Relaxed structures: Cd2Zn3S5

In Cd2Zn3S5, one Cd atom in 6 (site 1 of 2) was replaced by Ga or Tl. All runs used one cell of 30 atoms, in which the atoms and the lattice relaxed.

Cd2Zn3S5 (Cm), relaxed in PBE (GPAW):
{"group": "Cm", "cell": {"a": 6.874, "b": 3.969, "c": 16.544, "beta": 97.96}, "sites": [["Cd", "2a", 0.4683, 0, 0.4054], ["Cd", "2a", 0.4999, 0.5, 0.9998], ["S", "2a", 0.0204, 0.5, 0.5608], ["S", "2a", 0.0518, 0, 0.1552], ["S", "2a", 0.2808, 0.5, 0.3429], ["S", "2a", 0.3125, 0, 0.9373], ["S", "2a", 0.4164, 0.5, 0.7493], ["Zn", "2a", 0.2333, 0.5, 0.1998], ["Zn", "2a", 0.2646, 0, 0.794], ["Zn", "2a", 0.3687, 0.5, 0.6057]]}

Ga substituting for Cd (site 1 of 2) in Cd2Zn3S5 (Cm), 1 in 6, spin-polarized, relaxed in PBE (GPAW) (doubtful):
30
Lattice="0.0002 -6.8489 -0.0005 -5.9317 3.4247 0.0009 1.9791 -1.1427 -16.4661" pbc="T T T"
S -3.947 -4.566 -13.911
S 0.004 -4.572 -13.911
S -1.975 -1.142 -13.911
Zn -1.967 -3.423 -13.191
Zn -3.957 0.001 -13.193
Zn 0.004 -0.01 -13.191
S -1.904 -3.383 -10.814
S 0.001 -0.085 -10.814
S -4.027 0.042 -10.815
Cd -3.954 -2.283 -9.782
Ga 0.002 -2.284 -9.794
Cd -1.977 1.141 -9.782
S -3.954 -2.283 -7.238
S 0 -2.283 -7.232
S -1.977 1.141 -7.238
Zn -1.975 -3.423 -6.48
Zn -3.956 0.001 -6.48
Zn 0 -0.002 -6.48
S 0.001 -6.846 -4.129
S -1.979 -3.427 -4.129
S -3.952 -0.001 -4.129
Zn 0.001 -4.565 -3.389
Zn -1.976 -1.142 -3.391
Zn -3.955 2.282 -3.388
S -0.001 -4.565 -1.037
S -1.979 -1.14 -1.039
S -3.956 2.284 -1.036
Cd -1.978 -3.423 -0.004
Cd -3.956 0.001 -0.003
Cd -0.002 0 -0.004

Tl substituting for Cd (site 1 of 2) in Cd2Zn3S5 (Cm), 1 in 6, spin-polarized, relaxed in PBE (GPAW):
30
Lattice="0 -6.8884 -0.0004 -5.9655 3.4442 0.0007 1.99 -1.1489 -16.5875" pbc="T T T"
S 0.002 -4.579 -14.061
S -1.972 -1.157 -14.061
S -3.988 2.288 -14.06
Zn 0.002 -6.872 -13.341
Zn -2.001 -3.454 -13.341
Zn -3.96 -0.01 -13.343
S 0 -6.788 -10.989
S -2.076 -3.494 -10.988
S -3.89 -0.05 -10.99
Cd -3.977 -2.296 -9.845
Tl 0.001 -2.297 -9.822
Cd -1.989 1.148 -9.845
S -3.976 -2.296 -7.282
S -1.988 1.147 -7.282
S 0 -2.296 -7.055
Zn 0.001 -6.862 -6.477
Zn -2.011 -3.459 -6.476
Zn -3.954 -0.013 -6.476
S 0.002 -6.872 -4.123
S -2.002 -3.454 -4.122
S -3.963 -0.008 -4.122
Zn 0 -4.585 -3.39
Zn -1.981 -1.152 -3.398
Zn -3.983 2.292 -3.39
S -1.986 -1.15 -1.05
S 0 -4.589 -1.04
S -3.98 2.295 -1.039
Cd -1.991 -3.441 -0.026
Cd -3.971 -0.003 -0.026
Cd -0.004 0 -0.026
